Relaxed structures: CuInBi

In CuInBi, every In atom was replaced by Al, Ag or Sn. Each began in the structure of CuInBi, and the atoms and the lattice relaxed within its symmetry.

CuInBi (P63mc), relaxed in vdW-DF3-opt2 (Quantum ESPRESSO):
{"group": "P6_3mc", "cell": {"a": 4.386, "c": 8.561}, "sites": [["Bi", "2b", "1/3", "2/3", 0.3577], ["Cu", "2b", "1/3", "2/3", 0.0024], ["In", "2a", 0, 0, 0.115]]}

CuInBi (P63mc), relaxed in HISS (our DFT code):
{"group": "P6_3mc", "cell": {"a": 4.484, "c": 8.201}, "sites": [["Bi", "2b", "1/3", "2/3", 0.3599], ["Cu", "2b", "1/3", "2/3", 0.0026], ["In", "2a", 0, 0, 0.1126]]}

CuInBi (P63mc), relaxed in HSE06 (our DFT code):
{"group": "P6_3mc", "cell": {"a": 4.493, "c": 8.235}, "sites": [["Bi", "2b", "1/3", "2/3", 0.3595], ["Cu", "2b", "1/3", "2/3", 0.0022], ["In", "2a", 0, 0, 0.1134]]}

CuInBi (P63mc), relaxed in optB88-vdW (SIESTA):
{"group": "P6_3mc", "cell": {"a": 4.483, "c": 8.634}, "sites": [["Bi", "2b", "1/3", "2/3", 0.3576], ["Cu", "2b", "1/3", "2/3", 0.0003], ["In", "2a", 0, 0, 0.1172]]}

CuAlBi (P63mc), relaxed in PBEsol (our DFT code):
{"group": "P6_3mc", "cell": {"a": 4.211, "c": 8.206}, "sites": [["Al", "2a", 0, 0, 0.0963], ["Bi", "2b", "1/3", "2/3", 0.3569], ["Cu", "2b", "1/3", "2/3", 0.0218]]}

CuAlBi (P63mc), relaxed in vdW-DF3-opt2 (Quantum ESPRESSO):
{"group": "P6_3mc", "cell": {"a": 4.223, "c": 8.357}, "sites": [["Al", "2a", 0, 0, 0.0971], ["Bi", "2b", "1/3", "2/3", 0.3561], ["Cu", "2b", "1/3", "2/3", 0.0219]]}

CuAlBi (P63mc), relaxed in HSE06 (our DFT code):
{"group": "P6_3mc", "cell": {"a": 4.292, "c": 8.115}, "sites": [["Al", "2a", 0, 0, 0.0941], ["Bi", "2b", "1/3", "2/3", 0.3606], ["Cu", "2b", "1/3", "2/3", 0.0205]]}

CuAgBi (P63mc), unstable to distortion according to a learned potential, relaxed in PBEsol (our DFT code):
{"group": "P6_3mc", "cell": {"a": 4.316, "c": 7.634}, "sites": [["Ag", "2a", 0, 0, 0.1151], ["Bi", "2b", "1/3", "2/3", 0.3587], ["Cu", "2b", "1/3", "2/3", 0.0013]]}

CuAgBi (P63mc), unstable to distortion according to a learned potential, relaxed in vdW-DF3-opt2 (Quantum ESPRESSO):
{"group": "P6_3mc", "cell": {"a": 4.334, "c": 7.741}, "sites": [["Ag", "2a", 0, 0, 0.1182], ["Bi", "2b", "1/3", "2/3", 0.3569], ["Cu", "2b", "1/3", "2/3", 0]]}

CuAgBi (P63mc), unstable to distortion according to a learned potential, relaxed in HSE06 (our DFT code):
{"group": "P6_3mc", "cell": {"a": 4.474, "c": 7.39}, "sites": [["Ag", "2a", 0, 0, 0.1136], ["Bi", "2b", "1/3", "2/3", 0.3658], ["Cu", "2b", "1/3", "2/3", 0.9957]]}

CuSnBi (P63mc), relaxed in PBEsol (our DFT code):
{"group": "P6_3mc", "cell": {"a": 4.301, "c": 8.95}, "sites": [["Bi", "2b", "1/3", "2/3", 0.3596], ["Cu", "2b", "1/3", "2/3", 0.0078], ["Sn", "2a", 0, 0, 0.1076]]}

CuSnBi (P63mc), relaxed in vdW-DF3-opt2 (Quantum ESPRESSO):
{"group": "P6_3mc", "cell": {"a": 4.322, "c": 9.097}, "sites": [["Bi", "2b", "1/3", "2/3", 0.3605], ["Cu", "2b", "1/3", "2/3", 0.0054], ["Sn", "2a", 0, 0, 0.1092]]}

CuSnBi (P63mc), relaxed in HISS (our DFT code):
{"group": "P6_3mc", "cell": {"a": 4.391, "c": 8.962}, "sites": [["Bi", "2b", "1/3", "2/3", 0.3691], ["Cu", "2b", "1/3", "2/3", 0.0045], ["Sn", "2a", 0, 0, 0.1015]]}

CuSnBi (P63mc), relaxed in HSE06 (our DFT code):
{"group": "P6_3mc", "cell": {"a": 4.4, "c": 8.946}, "sites": [["Bi", "2b", "1/3", "2/3", 0.3669], ["Cu", "2b", "1/3", "2/3", 0.0051], ["Sn", "2a", 0, 0, 0.1031]]}

CuSnBi (P63mc), relaxed in optB88-vdW (SIESTA):
{"group": "P6_3mc", "cell": {"a": 4.433, "c": 9.097}, "sites": [["Bi", "2b", "1/3", "2/3", 0.3602], ["Cu", "2b", "1/3", "2/3", 0.0053], ["Sn", "2a", 0, 0, 0.1097]]}

CuAgBi (P63mc), held on the lattice of CuInBi, relaxed in r2SCAN (our DFT code):
{"group": "P6_3mc", "cell": {"a": 4.432, "c": 8.405}, "sites": [["Ag", "2a", 0, 0, 0.0729], ["Bi", "2b", "1/3", "2/3", 0.3764], ["Cu", "2b", "1/3", "2/3", 0.0257]]}

CuAgBi (P63mc), held on the lattice of CuInBi, relaxed in PBEsol (our DFT code):
{"group": "P6_3mc", "cell": {"a": 4.387, "c": 8.358}, "sites": [["Ag", "2a", 0, 0, 0.0919], ["Bi", "2b", "1/3", "2/3", 0.3663], ["Cu", "2b", "1/3", "2/3", 0.0169]]}

CuAgBi (P63mc), held on the lattice of CuInBi, relaxed in vdW-DF3-opt2 (Quantum ESPRESSO):
{"group": "P6_3mc", "cell": {"a": 4.385, "c": 8.565}, "sites": [["Ag", "2a", 0, 0, 0.1105], ["Bi", "2b", "1/3", "2/3", 0.3563], ["Cu", "2b", "1/3", "2/3", 0.0083]]}

CuAgBi (P63mc), held on the lattice of CuInBi, relaxed in HSE06 (our DFT code):
{"group": "P6_3mc", "cell": {"a": 4.493, "c": 8.237}, "sites": [["Ag", "2a", 0, 0, 0.0696], ["Bi", "2b", "1/3", "2/3", 0.3787], ["Cu", "2b", "1/3", "2/3", 0.0268]]}
